Relaxed structures: PdAgS4

Films of PdAgS4 with (010) faces were cut to different thicknesses. Each has the bulk's composition, and bare surfaces. Indices refer to the conventional cell of the ordered crystal (P2/c). The in-plane lattice was held at the bulk's, and all atoms relaxed.

The (010) surface of PdAgS4 (P2/c), 3.9 Å film, relaxed in r2SCAN:
12
Lattice="7.9084 -0.0474 0 -3.5978 7.4918 0 0 0 16.5313" pbc="T T F"
S 0.061 4.032 6.906
S -1.503 7.182 6.906
Ag 1.078 1.861 7.276
S 1.342 5.529 7.454
S 5.123 5.637 7.454
Pd 3.954 -0.024 8.266
Pd -1.799 3.746 8.266
S -0.813 1.807 9.077
S 2.968 1.915 9.077
Ag 3.233 5.583 9.256
S 5.814 0.262 9.626
S 4.25 3.413 9.626

The (010) surface of PdAgS4 (P2/c), 3.9 Å film, relaxed in PBEsol:
12
Lattice="7.8645 0.0001 0 -3.5339 7.3164 0 0 0 16.5313" pbc="T T F"
S 0.07 3.946 6.91
S -1.439 7.028 6.91
Ag 1.083 1.829 7.287
S 1.393 5.422 7.455
S 5.103 5.553 7.455
Pd 3.932 0 8.266
Pd -1.767 3.658 8.266
S -0.772 1.764 9.077
S 2.938 1.894 9.077
Ag 3.248 5.487 9.244
S 5.77 0.288 9.621
S 4.26 3.37 9.621

The (010) surface of PdAgS4 (P2/c), 7.7 Å film, relaxed in r2SCAN:
24
Lattice="7.9084 -0.0474 0 -3.5978 7.4918 0 0 0 20.4059" pbc="T T F"
S 0.068 4.095 6.805
S -1.511 7.119 6.805
Ag 1.078 1.861 6.916
S 1.381 5.463 7.573
S 5.084 5.704 7.573
Pd -1.776 3.781 8.209
Pd 0.334 7.433 8.209
S 7.057 1.645 8.698
S 3.007 2.03 8.698
S 5.763 0.326 9.595
S 4.3 3.348 9.595
Ag 3.233 5.583 9.683
Ag 1.078 1.861 10.723
S 0.01 4.096 10.811
S -1.453 7.118 10.811
S 1.303 5.415 11.708
S -2.746 5.799 11.708
Pd 3.977 0.011 12.197
Pd 6.087 3.664 12.197
S -0.774 1.74 12.832
S 2.929 1.982 12.832
Ag 3.233 5.583 13.49
S 5.821 0.325 13.601
S 4.242 3.35 13.601

The (010) surface of PdAgS4 (P2/c), 7.7 Å film, relaxed in PBEsol:
24
Lattice="7.8645 0.0001 0 -3.5339 7.3164 0 0 0 20.4059" pbc="T T F"
S 0.077 4.016 6.891
S -1.446 6.959 6.891
Ag 1.083 1.829 6.959
S 1.426 5.329 7.729
S 5.07 5.645 7.729
Pd -1.734 3.7 8.313
Pd 0.366 7.274 8.313
S 7.02 1.608 8.706
S 3.01 2.051 8.706
S 5.692 0.362 9.717
S 4.338 3.297 9.717
Ag 3.248 5.487 9.849
Ag 1.083 1.829 10.557
S -0.007 4.02 10.689
S -1.361 6.955 10.689
S 1.321 5.266 11.7
S -2.69 5.709 11.7
Pd 3.965 0.042 12.093
Pd 6.065 3.616 12.093
S -0.739 1.671 12.677
S 2.905 1.987 12.677
Ag 3.248 5.487 13.447
S 5.777 0.358 13.515
S 4.253 3.301 13.515

The (010) surface of PdAgS4 (P2/c), 11.6 Å film, relaxed in r2SCAN:
36
Lattice="7.9084 -0.0474 0 -3.5978 7.4918 0 0 0 24.2804" pbc="T T F"
S 0.071 4.097 6.742
S -1.514 7.117 6.742
Ag 1.078 1.861 6.812
S 1.387 5.451 7.533
S 5.078 5.716 7.533
Pd -1.783 3.787 8.138
Pd 0.341 7.427 8.138
S 7.026 1.633 8.586
S 3.037 2.042 8.586
S 5.751 0.328 9.534
S 4.312 3.347 9.534
Ag 3.233 5.583 9.688
Ag 1.078 1.861 10.465
S 0.036 4.134 10.734
S -1.479 7.08 10.734
S 1.349 5.392 11.691
S -2.792 5.822 11.691
Pd 3.954 -0.024 12.14
Pd -1.799 3.746 12.14
S 7.102 1.622 12.589
S 2.962 2.053 12.589
S 5.79 0.364 13.547
S 4.274 3.311 13.547
Ag 3.233 5.583 13.815
Ag 1.078 1.861 14.593
S -0.002 4.098 14.746
S -1.441 7.116 14.746
S 1.273 5.403 15.694
S -2.716 5.811 15.694
Pd 3.97 0.017 16.142
Pd 6.094 3.658 16.142
S -0.768 1.728 16.748
S 2.923 1.994 16.748
S 5.824 0.327 17.538
S 4.239 3.347 17.538
Ag 3.233 5.583 17.468

The (010) surface of PdAgS4 (P2/c), 11.6 Å film, relaxed in PBEsol:
36
Lattice="7.8645 0.0001 0 -3.5339 7.3164 0 0 0 24.2804" pbc="T T F"
S 0.082 4.014 6.928
S -1.451 6.96 6.928
Ag 1.083 1.829 6.965
S 1.433 5.32 7.772
S 5.063 5.655 7.772
Pd -1.744 3.705 8.335
Pd 0.376 7.27 8.335
S 6.977 1.592 8.686
S 3.053 2.066 8.686
S 5.678 0.359 9.757
S 4.352 3.299 9.757
Ag 3.248 5.487 9.905
Ag 1.083 1.829 10.41
S 0.029 4.052 10.704
S -1.398 6.923 10.704
S 1.369 5.241 11.77
S -2.737 5.733 11.77
Pd 3.932 0 12.14
Pd -1.767 3.658 12.14
S 7.068 1.583 12.51
S 2.962 2.075 12.51
S 5.728 0.393 13.576
S 4.302 3.265 13.576
Ag 3.248 5.487 13.87
Ag 1.083 1.829 14.375
S -0.021 4.017 14.524
S -1.348 6.958 14.524
S 1.277 5.25 15.594
S -2.646 5.724 15.594
Pd 3.955 0.047 15.946
Pd 6.075 3.612 15.946
S -0.732 1.662 16.509
S 2.897 1.996 16.509
Ag 3.248 5.487 17.316
S 5.782 0.356 17.353
S 4.248 3.302 17.353
